Relaxed structures: In2SeS

One point defect at a time was put into strained In2SeS: S-on-In antisite (next to 1 In and 3 S); Se interstitial. The perfect cell has 32 atoms. Its lattice was held, and the atoms relaxed.

In2SeS (P-6m2), under +0.8% of biaxial strain in the (0001) plane, relaxed in PBE+D3(BJ) (GPAW):
{"group": "P-6m2", "cell": {"a": 3.976, "c": 16.326}, "sites": [["In", "2h", "1/3", "2/3", 0.4149], ["In", "2i", "2/3", "1/3", 0.0855], ["S", "2h", "1/3", "2/3", 0.1543], ["Se", "2i", "2/3", "1/3", 0.3347]]}

A neutral S-on-In antisite (next to 1 In and 3 S) in In2SeS (P-6m2), under +0.8% of biaxial strain in the (0001) plane, 32-atom cell, spin-polarized, relaxed in PBE+D3(BJ) (GPAW):
32
Lattice="-3.9761 6.8868 0 -3.9761 -6.8868 0 0 0 16.3263" pbc="T T T"
S -7.163 0.483 0.69
In -2.042 3.373 1.386
In -5.876 3.562 1.535
In -3.911 -0.24 1.658
S -3.882 -4.949 2.012
S -1.771 -1.109 2.535
S -3.974 2.183 2.526
S -5.631 -1.592 2.819
Se -0.039 -0.044 5.422
Se -2.046 -3.493 5.452
Se -4.022 -0.046 5.469
Se -2.038 3.383 5.494
In -2.017 -1.188 6.741
In -4.016 -4.661 6.777
In -6.021 -1.187 6.76
In -4.041 2.242 6.775
In -6.017 -1.169 9.55
In -2.045 -1.171 9.534
In -4.028 -4.612 9.569
In -4.049 2.266 9.557
Se -2.043 -3.453 10.871
Se -4.027 -0.031 10.864
Se -0.059 -0.028 10.866
Se -2.057 3.419 10.854
S -4.042 -4.278 13.746
S -6.029 -1.026 13.877
S -2.073 -1.007 13.92
S -4.079 2.312 13.864
In -4.065 -6.6 14.678
In -2.13 3.545 14.941
In -2.013 -3.345 15.06
In -4.085 0.093 15.175

A neutral Se interstitial in In2SeS (P-6m2), under +0.8% of biaxial strain in the (0001) plane, 32-atom cell, relaxed in PBE+D3(BJ) (GPAW):
33
Lattice="-3.9761 6.8868 0 -3.9761 -6.8868 0 0 0 16.3263" pbc="T T T"
In -1.991 -3.407 1.09
In -3.91 0.038 1.195
In -7.871 0.1 1.348
In -5.902 -3.354 1.398
S -1.92 -1.148 2.295
S -3.823 -4.471 2.408
S -5.827 -0.973 2.421
S -2.966 1.53 2.921
Se -4.169 3.461 2.961
Se -4.156 -0.045 5.53
Se -0.166 -0.039 5.466
Se -2.185 -3.484 5.569
Se -2.11 3.421 5.57
In -6.148 -1.156 6.835
In -2.144 -1.163 6.818
In -4.132 2.261 6.818
In -4.136 -4.676 6.86
In -4.106 -4.637 9.619
In -6.106 -1.154 9.597
In -2.096 -1.147 9.59
In -4.091 2.28 9.584
Se -2.11 -3.455 10.879
Se -4.101 -0.017 10.886
Se -0.122 -0.028 10.942
Se -2.11 3.435 10.891
S -4.053 -4.556 13.721
S -1.975 -1.075 13.703
S -3.949 2.344 13.652
S -5.988 -1.138 13.761
In -2 -3.417 14.67
In -3.987 0.062 14.762
In -3.976 -6.832 14.894
In -2.031 3.469 14.924
